Computed properties of Sn2AgIn (P3m1)

Sn2AgIn was modelled from Pd2AgIn (P3m1; itself made from Ag by substitution) by replacing Pd by Sn.

Structure relaxed by PBEsol in the program VASP. Relaxed separately: the machine-learned potential PET-OMat-S.

Computing times, on virtual CPUs of a shared server
Method | k-points | One run
PBEsol (VASP) | 14×14×4 | 1.7 min on 1 CPU
PET-OMat-S | n/a | under 1 s on 1 CPU
One run is the wall time to compute the 4-atom cell from scratch, at fixed geometry with those k-points, plus any analysis of its bands, orbitals and charges, which differs between methods.

A machine-learned potential finds that this structure, once disturbed, distorts and gains at least 31 meV per atom. The plasma energy is the unscreened one, from the bands' slopes on the Fermi surface, which was sampled on a fine grid of its own, and not on the k-mesh. It is not the plasmon's energy, which is shifted by transitions between bands. Among metals that have been measured, Drude fits to optical data mostly come within 10% of such values for simple and noble metals. They are up to about 40% lower for transition metals and their compounds, and lower still for strongly correlated ones. The mean over directions is a root mean square. The product ρλ of resistivity and mean free path follows from the Fermi surface alone, which was sampled on a fine grid of its own, and not on the k-mesh. It assumes one mean free path λ for all electrons, and gives neither ρ nor λ by itself. The smaller it is, the less resistivity a thin film's or wire's surfaces add. As a guide to real films it is rough: among metals that have been measured, fits to resistivity against thickness match it for some, and are larger for most, at times tenfold. The mean over directions is a harmonic one.

The crystal is trigonal (P3m1). Its primitive cell in JSON:
{"lattice_angstrom": [[3.2789, 0.0, 0.0], [-1.6394, 2.8396, 0.0], [0.0, 0.0, 10.1163]], "species": ["Sn", "Sn", "Ag", "In"], "fractional": [[0.0, 0.0, 0.0063], [0.6667, 0.3333, 0.7251], [0.0, 0.0, 0.4956], [0.3333, 0.6667, 0.273]]}

Property | Method and value
Formation energy (eV/atom) | PBEsol gives 0.037, PET-OMat-S gives 0.045
Volume per atom (Å³) | PBEsol gives 23.55, PET-OMat-S gives 25.19
Drude plasma energy (mean over directions), in eV | PBEsol gives 8.34
Resistivity times mean free path, ρλ (mean over directions), in 10⁻¹⁶ Ω m² | PBEsol gives 8.5

It has no band gap in PBEsol.

At 0 K, PBEsol finds a vibration that is very soft or unstable. In PBEsol it is unstable against its elements.